Relaxed structures: TeAsI

In TeAsI, every I atom was replaced by Cl or Br. Each began in the structure of TeAsI, and the atoms and the lattice relaxed within its symmetry.

TeAsI (C2/m), relaxed in rev-vdW-DF2 (VASP):
{"group": "C2/m", "cell": {"a": 13.656, "b": 4.064, "c": 9.017, "beta": 130.53}, "sites": [["As", "4i", 0.1307, 0, 0.7598], ["I", "4i", 0.0806, 0.5, 0.3609], ["Te", "4i", 0.1864, 0, 0.105]]}

TeAsCl (C2/m), unstable to distortion according to a learned potential, relaxed in rev-vdW-DF2 (VASP):
{"group": "C2/m", "cell": {"a": 12.776, "b": 3.901, "c": 8.364, "beta": 129.67}, "sites": [["As", "4i", 0.1172, 0, 0.748], ["Cl", "4i", 0.0727, 0.5, 0.3516], ["Te", "4i", 0.1898, 0, 0.1294]]}

TeAsCl (C2/m), unstable to distortion according to a learned potential, relaxed in r2SCAN+D3(BJ) (VASP):
{"group": "C2/m", "cell": {"a": 12.859, "b": 3.882, "c": 8.356, "beta": 129.84}, "sites": [["As", "4i", 0.1196, 0, 0.7492], ["Cl", "4i", 0.0687, 0.5, 0.3484], ["Te", "4i", 0.1905, 0, 0.126]]}

TeAsBr (C2/m), relaxed in rev-vdW-DF2 (VASP):
{"group": "C2/m", "cell": {"a": 13.116, "b": 3.952, "c": 8.641, "beta": 130.1}, "sites": [["As", "4i", 0.1229, 0, 0.7517], ["Br", "4i", 0.0786, 0.5, 0.3581], ["Te", "4i", 0.1869, 0, 0.1165]]}

TeAsBr (C2/m), relaxed in r2SCAN+D3(BJ) (VASP):
{"group": "C2/m", "cell": {"a": 13.211, "b": 3.937, "c": 8.681, "beta": 130.55}, "sites": [["As", "4i", 0.1237, 0, 0.7538], ["Br", "4i", 0.076, 0.5, 0.3558], ["Te", "4i", 0.189, 0, 0.1147]]}

TeAsBr (C2/m), held on the lattice of TeAsI, relaxed in HSE06+D3 (VASP):
{"group": "C2/m", "cell": {"a": 13.644, "b": 4.037, "c": 9.135, "beta": 130.14}, "sites": [["As", "4i", 0.1228, 0, 0.4848], ["Br", "4i", 0.0596, 0.5, 0.772], ["Te", "4i", 0.2007, 0, 0.2852]]}

TeAsBr (C2/m), held on the lattice of TeAsI, relaxed in rev-vdW-DF2 (VASP):
{"group": "C2/m", "cell": {"a": 13.656, "b": 4.064, "c": 9.017, "beta": 130.53}, "sites": [["As", "4i", 0.124, 0, 0.7602], ["Br", "4i", 0.068, 0.5, 0.3542], ["Te", "4i", 0.193, 0, 0.1162]]}

TeAsBr (C2/m), held on the lattice of TeAsI, relaxed in r2SCAN+D3(BJ) (VASP):
{"group": "C2/m", "cell": {"a": 13.798, "b": 4.055, "c": 9.109, "beta": 131.17}, "sites": [["As", "4i", 0.1252, 0, 0.7625], ["Br", "4i", 0.0641, 0.5, 0.3512], ["Te", "4i", 0.1942, 0, 0.1122]]}
